Relaxed structures: PtSeTe

One point defect at a time was put into PtSeTe: Pt-on-Te antisite; Pt vacancy. The perfect cell has 24 atoms. Its lattice was held, and the atoms relaxed.

A neutral Pt-on-Te antisite in PtSeTe (P21/m), 24-atom cell, relaxed in PBEsol (VASP):
24
Lattice="-4.9414 0 -6.7478 5.0853 0 -6.7621 5.0133 -7.8305 -0.0071" pbc="T T T"
Pt 0.133 -0.99 -11.868
Te 3.905 -6.8 -10.691
Te 3.905 -2.989 -10.691
Te 1.383 -4.894 -9.508
Te 1.42 -0.976 -9.514
Pt 5.153 -6.806 -8.372
Pt 5.153 -2.982 -8.372
Pt -0.011 -2.935 -8.394
Se 3.914 -4.894 -7.344
Se 3.821 -1.015 -7.311
Se -1.192 -0.942 -7.304
Se 6.378 -6.863 -6.185
Se 1.274 -6.812 -6.196
Se 1.274 -2.977 -6.196
Se 6.378 -2.926 -6.185
Pt 5.116 -4.894 -5.123
Pt 0.061 -0.968 -5.113
Pt 0.182 -4.894 -5.026
Te 3.631 -6.767 -3.958
Te 3.631 -3.021 -3.958
Pt 1.665 -4.894 -2.763
Te 1.348 -0.982 -2.759
Pt 4.931 -6.853 -1.646
Se 3.375 -4.894 -0.979

A neutral Pt vacancy in PtSeTe (P21/m), 24-atom cell, relaxed in PBEsol (VASP):
23
Lattice="-4.9414 0 -6.7478 5.0853 0 -6.7621 5.0133 -7.8305 -0.0071" pbc="T T T"
Pt 0.155 -0.973 -11.88
Te 3.909 -6.755 -10.751
Te 3.909 -3.033 -10.751
Te 1.429 -4.894 -9.54
Te 1.446 -1.027 -9.531
Pt 0.015 -2.94 -8.41
Pt 5.114 -6.851 -8.347
Pt 5.114 -2.937 -8.347
Se 3.786 -4.894 -7.307
Se -1.215 -0.955 -7.33
Se 3.798 -1.003 -7.337
Se 1.309 -6.887 -6.223
Se 6.362 -6.861 -6.156
Se 1.309 -2.901 -6.223
Se 6.362 -2.927 -6.156
Pt 5.077 -4.894 -5.129
Pt 0.083 -0.984 -5.125
Te 3.699 -6.88 -4.025
Te 3.699 -2.908 -4.025
Te 1.374 -0.93 -2.776
Te 1.499 -4.894 -2.538
Pt 4.957 -6.848 -1.663
Se 3.55 -4.894 -0.765
